Relaxed structures: Sn3SeTe2

Biaxial strain was applied to Sn3SeTe2 in the (0001) plane. Positive strain is tensile. Indices refer to the conventional cell of the ordered crystal (P-3m1). On the cubic axes of the simpler crystal in which Se and Te aren't told apart, (0001) is of the type {111}. The atoms and the rest of the lattice relaxed, so that the only stress is the imposed one.

Sn3SeTe2 (P-3m1), -1.2% biaxial strain in the (0001) plane, relaxed in PBEsol:
{"group": "P-3m1", "cell": {"a": 4.312, "c": 10.823}, "sites": [["Se", "1a", 0, 0, 0], ["Sn", "1b", 0, 0, 0.5], ["Sn", "2d", "1/3", "2/3", 0.1519], ["Te", "2d", "1/3", "2/3", 0.6743]]}

Sn3SeTe2 (P-3m1), +1.2% biaxial strain in the (0001) plane, relaxed in PBEsol:
{"group": "P-3m1", "cell": {"a": 4.417, "c": 10.544}, "sites": [["Se", "1a", 0, 0, 0], ["Sn", "1b", 0, 0, 0.5], ["Sn", "2d", "1/3", "2/3", 0.151], ["Te", "2d", "1/3", "2/3", 0.6746]]}

Sn3SeTe2 (P-3m1), +2.4% biaxial strain in the (0001) plane, relaxed in PBEsol:
{"group": "P-3m1", "cell": {"a": 4.469, "c": 10.401}, "sites": [["Se", "1a", 0, 0, 0], ["Sn", "1b", 0, 0, 0.5], ["Sn", "2d", "1/3", "2/3", 0.1505], ["Te", "2d", "1/3", "2/3", 0.6748]]}

Sn3SeTe2 (P-3m1), +2.4% biaxial strain in the (0001) plane, other dimensions held, relaxed in PBEsol:
{"group": "P-3m1", "cell": {"a": 4.469, "c": 10.685}, "sites": [["Se", "1a", 0, 0, 0], ["Sn", "1b", 0, 0, 0.5], ["Sn", "2d", "1/3", "2/3", 0.1514], ["Te", "2d", "1/3", "2/3", 0.6744]]}
